Relaxed structures: In2GaAlN4

In In2GaAlN4, every Ga atom was replaced by B, Sc or Y. Each began in the structure of In2GaAlN4, and the atoms and the lattice relaxed within its symmetry.

In2GaAlN4 (P3m1), relaxed in PBEsol (VASP):
{"group": "P3m1", "cell": {"a": 3.335, "c": 10.929}, "sites": [["Al", "1a", 0, 0, 0.7418], ["Ga", "1c", "2/3", "1/3", 0.5151], ["In", "1a", 0, 0, 0.2619], ["In", "1c", "2/3", "1/3", 0.9891], ["N", "1a", 0, 0, 0.4609], ["N", "1a", 0, 0, 0.9128], ["N", "1c", "2/3", "1/3", 0.1851], ["N", "1c", "2/3", "1/3", 0.6932]]}

In2BAlN4 (P3m1), unstable to distortion according to a learned potential, relaxed in PBEsol (VASP):
{"group": "P3m1", "cell": {"a": 3.219, "c": 10.52}, "sites": [["Al", "1a", 0, 0, 0.7231], ["B", "1c", "2/3", "1/3", 0.5305], ["In", "1a", 0, 0, 0.2781], ["In", "1c", "2/3", "1/3", 0.9882], ["N", "1a", 0, 0, 0.4827], ["N", "1a", 0, 0, 0.8986], ["N", "1c", "2/3", "1/3", 0.1885], ["N", "1c", "2/3", "1/3", 0.6704]]}

In2ScAlN4 (P3m1), held on the lattice of In2GaAlN4, relaxed in PBEsol (VASP):
{"group": "P3m1", "cell": {"a": 3.335, "c": 10.929}, "sites": [["Al", "1a", 0, 0, 0.748], ["In", "1a", 0, 0, 0.2567], ["In", "1c", "2/3", "1/3", 0.9894], ["N", "1a", 0, 0, 0.4518], ["N", "1a", 0, 0, 0.9176], ["N", "1c", "2/3", "1/3", 0.1837], ["N", "1c", "2/3", "1/3", 0.7014], ["Sc", "1c", "2/3", "1/3", 0.5114]]}
